Relaxed structures: In3Ga3S8

One point defect at a time was put into In3Ga3S8: S vacancy (site 4 of 4); In vacancy (6-fold site). The perfect cell has 28 atoms. Its lattice was held, and the atoms relaxed.

In3Ga3S8 (Imm2), relaxed in LDA (CP2K):
{"group": "Imm2", "cell": {"a": 7.268, "b": 7.658, "c": 10.408}, "sites": [["Ga", "2b", 0, 0.5, 0.2373], ["Ga", "4c", 0.245, 0, 0.1232], ["In", "2a", 0, 0, 0.5165], ["In", "4d", 0, 0.2486, 0.8765], ["S", "4c", 0.2397, 0.5, 0.8618], ["S", "4c", 0.247, 0, 0.8819], ["S", "4d", 0, 0.2288, 0.126], ["S", "4d", 0, 0.2842, 0.6286]]}

A neutral S vacancy (site 4 of 4) in In3Ga3S8 (Imm2), 28-atom cell, relaxed in r2SCAN (our DFT code):
27
Lattice="-7.3566 0 0 0 -7.7364 0 0 0 10.5591" pbc="T T T"
In -3.657 -3.868 0.066
S -7.354 -6.032 1.256
S -3.651 -6.046 1.337
S -7.354 -1.704 1.256
S -3.651 -1.69 1.337
Ga -5.609 0 1.347
Ga -1.736 0 1.302
Ga -0.511 -3.868 3.016
S -5.219 0 3.757
S -1.82 0 3.838
In -3.446 -5.655 4.043
In -3.446 -2.082 4.043
S -5.42 -3.868 4.134
In -7.132 0 5.304
Ga -1.957 -3.868 6.257
Ga -5.52 -3.868 6.543
S -7.33 -5.606 6.6
S -7.33 -2.131 6.6
S -3.767 -5.79 6.7
S -3.767 -1.947 6.7
Ga -3.803 0 7.91
S -1.772 -3.868 9.009
S -5.636 -3.868 9.066
In -0.062 -5.809 9.223
In -0.062 -1.927 9.223
S -1.868 0 9.284
S -5.609 0 9.362

A neutral S vacancy (site 4 of 4) in In3Ga3S8 (Imm2), 28-atom cell, relaxed in PBEsol (our DFT code):
27
Lattice="-7.3212 0 0 0 -7.7008 0 0 0 10.4992" pbc="T T T"
In -3.632 -3.85 0.07
S -3.632 -6.028 1.334
S -0.004 -5.986 1.272
S -3.632 -1.672 1.334
S -0.004 -1.715 1.272
Ga -5.589 0 1.345
Ga -1.727 0 1.299
Ga -0.523 -3.85 3.006
S -5.179 0 3.741
S -1.812 0 3.814
In -3.439 -5.626 4.005
In -3.439 -2.075 4.005
S -5.404 -3.85 4.085
In -7.097 0 5.283
Ga -1.943 -3.85 6.225
Ga -5.479 -3.85 6.497
S -7.296 -5.563 6.556
S -7.296 -2.138 6.556
S -3.735 -5.744 6.65
S -3.735 -1.957 6.65
Ga -3.784 0 7.866
S -1.77 -3.85 8.925
S -5.604 -3.85 9.006
In -0.062 -5.776 9.181
In -0.062 -1.925 9.181
S -1.856 0 9.246
S -5.589 0 9.324

A neutral S vacancy (site 4 of 4) in In3Ga3S8 (Imm2), 28-atom cell, relaxed in LDA (CP2K):
27
Lattice="-7.268 0 0 0 -7.6578 0 0 0 10.4075" pbc="T T T"
In -3.598 -3.829 0.089
S -3.6 -6 1.333
S -7.262 -5.948 1.273
S -7.262 -1.71 1.273
S -3.6 -1.658 1.333
Ga -5.537 0 1.318
Ga -1.707 0 1.293
Ga -0.505 -3.829 2.939
S -5.178 0 3.719
S -1.805 0 3.786
In -3.463 -5.629 3.974
S -5.356 -3.829 4.033
In -3.463 -2.028 3.974
In -7.072 0 5.275
Ga -1.906 -3.829 6.107
S -7.242 -5.513 6.498
Ga -5.414 -3.829 6.451
S -7.242 -2.145 6.498
S -3.685 -5.7 6.589
S -3.685 -1.957 6.589
Ga -3.749 0 7.787
S -1.769 -3.829 8.835
S -5.556 -3.829 8.939
In -0.067 -5.732 9.108
In -0.067 -1.926 9.108
S -5.553 0 9.229
S -1.84 0 9.172

A neutral In vacancy (6-fold site) in In3Ga3S8 (Imm2), 28-atom cell, relaxed in r2SCAN (our DFT code):
27
Lattice="-7.3566 0 0 0 -7.7364 0 0 0 10.5591" pbc="T T T"
In -3.678 -3.915 0.12
S -3.678 -6.07 1.345
S 0 -6.055 1.253
S -3.678 -1.678 1.344
S 0 -1.73 1.339
Ga -5.539 -7.601 1.507
Ga -1.817 -7.601 1.507
Ga 0 -3.267 3.053
S -5.34 -7.654 3.867
S -2.017 -7.654 3.867
S -5.439 -3.882 3.992
S -1.917 -3.882 3.992
In -3.678 -1.909 3.968
In 0 -0.111 5.216
Ga -5.472 -4.007 6.475
Ga -1.884 -4.007 6.475
S -3.678 -5.669 6.582
S 0 -5.647 6.597
S 0 -2.257 6.592
S -3.678 -2.136 6.595
Ga -3.678 -7.716 7.804
S -5.622 -3.907 9.078
S -1.734 -3.907 9.078
In 0 -5.892 9.229
In 0 -1.963 9.172
S -5.545 -0.069 9.263
S -1.811 -0.069 9.263

A neutral In vacancy (6-fold site) in In3Ga3S8 (Imm2), 28-atom cell, relaxed in PBEsol (our DFT code):
27
Lattice="-7.3212 0 0 0 -7.7008 0 0 0 10.4992" pbc="T T T"
In -3.661 -3.91 0.105
S 0 -5.903 1.321
S -3.661 -1.675 1.328
S 0 -1.699 1.329
S -3.661 -5.998 1.426
Ga -5.5 -7.57 1.469
Ga -1.822 -7.57 1.469
Ga 0 -3.573 2.836
S -5.28 -7.587 3.84
S -2.041 -7.587 3.84
In -3.661 -1.911 3.943
S -5.386 -3.898 3.971
S -1.935 -3.898 3.971
In 0 -0.171 5.122
Ga -5.468 -3.991 6.407
Ga -1.853 -3.991 6.407
S -3.661 -5.641 6.532
S 0 -5.645 6.559
S 0 -2.25 6.583
S -3.661 -2.121 6.569
Ga -3.661 -7.653 7.786
S -5.592 -3.864 9.004
S -1.729 -3.864 9.004
In 0 -5.81 9.195
In 0 -1.927 9.181
S -5.524 -0.02 9.296
S -1.797 -0.02 9.296

A neutral In vacancy (6-fold site) in In3Ga3S8 (Imm2), 28-atom cell, relaxed in LDA (CP2K):
27
Lattice="-7.268 0 0 0 -7.6578 0 0 0 10.4075" pbc="T T T"
In -3.634 -3.885 0.11
S 0 -5.87 1.312
S -3.634 -1.655 1.317
S 0 -1.679 1.324
Ga -5.457 -7.518 1.461
Ga -1.811 -7.518 1.461
S -3.634 -5.945 1.45
Ga 0 -3.541 2.817
S -5.232 -7.523 3.821
S -2.036 -7.523 3.821
S -5.336 -3.893 3.921
S -1.932 -3.893 3.921
In -3.634 -1.896 3.911
In 0 -0.179 5.077
Ga -5.426 -3.98 6.344
Ga -1.842 -3.98 6.344
S -3.634 -5.629 6.441
S 0 -5.618 6.497
S 0 -2.249 6.519
S -3.634 -2.119 6.512
Ga -3.634 -7.613 7.714
S -5.549 -3.846 8.92
S -1.719 -3.846 8.92
In 0 -5.779 9.113
In 0 -1.919 9.101
S -5.481 -0.02 9.217
S -1.787 -0.02 9.217
